Relaxed structures: NbN

The amount of Ge in NbN was varied, by putting it in place of one N atom in cells of 36, 20 and 8 atoms. In each cell the atoms and the lattice relaxed.

Ge substituting for N in NbN (I41md), 5.56% Ge, relaxed in LDA (VASP):
{"group": "Imm2", "cell": {"a": 8.665, "b": 8.74, "c": 10.312}, "sites": [["Ge", "2b", 0, 0.5, 0.4186], ["N", "2a", 0, 0, 0.1632], ["N", "4c", 0.1642, 0, 0.9134], ["N", "4c", 0.1667, 0.5, 0.6692], ["N", "4d", 0, 0.1619, 0.4151], ["N", "4d", 0, 0.3299, 0.1645], ["N", "8e", 0.1638, 0.3354, 0.9177], ["N", "8e", 0.1676, 0.1635, 0.6645], ["Nb", "2a", 0, 0, 0.5828], ["Nb", "2b", 0, 0.5, 0.8365], ["Nb", "4c", 0.1655, 0.5, 0.0842], ["Nb", "4c", 0.1666, 0, 0.3337], ["Nb", "4d", 0, 0.1655, 0.8351], ["Nb", "4d", 0, 0.3252, 0.595], ["Nb", "8e", 0.1673, 0.1655, 0.0813], ["Nb", "8e", 0.1748, 0.3207, 0.328]]}

Ge substituting for N in NbN (I41md), 10% Ge, relaxed in LDA (VASP):
20
Lattice="2.9497 5.802 0 5.9015 -2.902 0 1.4759 -4.352 -5.2033" pbc="T T T"
Nb 8.852 -2.902 -5.176
N 7.405 -1.462 -4.354
N 4.398 -1.441 -4.354
Ge 4.426 -4.352 -4.313
N 7.394 -4.33 -4.326
N 4.408 1.427 -4.326
Nb 2.966 -1.457 -2.608
Nb 5.901 -1.451 -2.645
Nb 2.935 1.456 -2.608
Nb 5.972 -4.343 -2.503
Nb 5.83 1.44 -2.503
N 4.425 2.901 -1.754
N 4.429 -2.908 -1.742
N 1.486 0.033 -1.747
N 4.415 -0.033 -1.747
N 7.374 0.005 -1.742
Nb 4.517 -1.527 -0.06
Nb 1.384 1.526 -0.06
Nb 4.539 1.509 -0.036
Nb 4.311 4.293 -0.036

Ge substituting for N in NbN (I41md), 25% Ge, relaxed in LDA (VASP):
8
Lattice="-3.105 2.9376 0 -3.0793 -2.9114 0 1.5397 1.4557 5.3863" pbc="T T T"
N -3.092 0.013 0.766
Ge 0 0 1.05
Nb -4.519 0.019 2.784
Nb -1.665 0.007 2.784
N -3.071 1.483 3.591
N -0.034 1.454 3.591
Nb 0 0 5.244
Nb -3.092 0.013 5.296
